Relaxed structures: SnPbGe2

Biaxial strain was applied to SnPbGe2 in the (100) plane. Positive strain is tensile. Indices refer to the conventional cell of the ordered crystal (Pmm2). The atoms and the rest of the lattice relaxed, so that the only stress is the imposed one.

SnPbGe2 (Pmm2), -0.8% biaxial strain in the (100) plane, relaxed in PBEsol:
{"group": "Pmm2", "cell": {"a": 4.322, "b": 4.379, "c": 6.302}, "sites": [["Ge", "1a", 0, 0, 0.5228], ["Ge", "1c", 0.5, 0, 0.7345], ["Pb", "1b", 0, 0.5, 0.2694], ["Sn", "1d", 0.5, 0.5, 0.9733]]}

SnPbGe2 (Pmm2), -1.6% biaxial strain in the (100) plane, relaxed in PBEsol:
{"group": "Pmm2", "cell": {"a": 4.343, "b": 4.359, "c": 6.251}, "sites": [["Ge", "1a", 0, 0, 0.4759], ["Ge", "1b", 0, 0.5, 0.2667], ["Pb", "1c", 0.5, 0, 0.7324], ["Sn", "1d", 0.5, 0.5, 0.025]]}

SnPbGe2 (Pmm2), -2.4% biaxial strain in the (100) plane, relaxed in PBEsol:
{"group": "Pmm2", "cell": {"a": 4.308, "b": 4.397, "c": 6.2}, "sites": [["Ge", "1a", 0, 0, 0.4741], ["Ge", "1b", 0, 0.5, 0.2683], ["Pb", "1c", 0.5, 0, 0.7344], ["Sn", "1d", 0.5, 0.5, 0.0232]]}

SnPbGe2 (Pmm2), -2.4% biaxial strain in the (100) plane, other dimensions held, relaxed in PBEsol:
{"group": "Pmm2", "cell": {"a": 4.288, "b": 4.308, "c": 6.2}, "sites": [["Ge", "1a", 0, 0, 0.5237], ["Ge", "1c", 0.5, 0, 0.7336], ["Pb", "1b", 0, 0.5, 0.2686], ["Sn", "1d", 0.5, 0.5, 0.9741]]}
